Relaxed structures: MnFePtNi

In MnFePtNi, one Pt atom in 8 was replaced by Co or Pb. All runs used one cell of 32 atoms, in which the atoms and the lattice relaxed.

Co substituting for Pt in MnFePtNi (Pmm2), 1 in 8, spin-polarized, relaxed in PBE (doubtful):
{"group": "Fmm2", "cell": {"a": 7.141, "b": 10.848, "c": 21.5}, "sites": [["Co", "4a", 0, 0, 0.0677], ["Fe", "16e", 0.244, 0.1205, 0.1254], ["Fe", "16e", 0.2499, 0.125, 0.8785], ["Mn", "16e", 0.2432, 0.1235, 0.9992], ["Mn", "16e", 0.2497, 0.1249, 0.247], ["Ni", "4a", 0, 0, 0.1857], ["Ni", "4a", 0, 0, 0.4366], ["Ni", "4a", 0, 0, 0.6851], ["Ni", "4a", 0, 0, 0.9375], ["Ni", "8c", 0, 0.249, 0.4368], ["Ni", "8c", 0, 0.2492, 0.6853], ["Pt", "4a", 0, 0, 0.3136], ["Pt", "4a", 0, 0, 0.5622], ["Pt", "4a", 0, 0, 0.8134], ["Pt", "8c", 0, 0.2475, 0.0636], ["Pt", "8c", 0, 0.2499, 0.8134]]}

Pb substituting for Pt in MnFePtNi (Pmm2), 1 in 8, spin-polarized, relaxed in PBE:
{"group": "Fmm2", "cell": {"a": 7.257, "b": 10.929, "c": 21.689}, "sites": [["Fe", "16e", 0.2396, 0.1296, 0.6312], ["Fe", "16e", 0.2495, 0.1249, 0.8763], ["Mn", "16e", 0.2374, 0.1272, 0.4944], ["Mn", "16e", 0.2494, 0.1251, 0.2488], ["Ni", "4a", 0, 0, 0.1889], ["Ni", "4a", 0, 0, 0.4341], ["Ni", "4a", 0, 0, 0.6875], ["Ni", "4a", 0, 0, 0.9345], ["Ni", "8c", 0, 0.2462, 0.9353], ["Ni", "8c", 0, 0.2474, 0.1867], ["Pb", "4a", 0, 0, 0.0637], ["Pt", "4a", 0, 0, 0.3138], ["Pt", "4a", 0, 0, 0.5637], ["Pt", "4a", 0, 0, 0.8129], ["Pt", "8c", 0, 0.2486, 0.5634], ["Pt", "8c", 0, 0.2499, 0.8135]]}
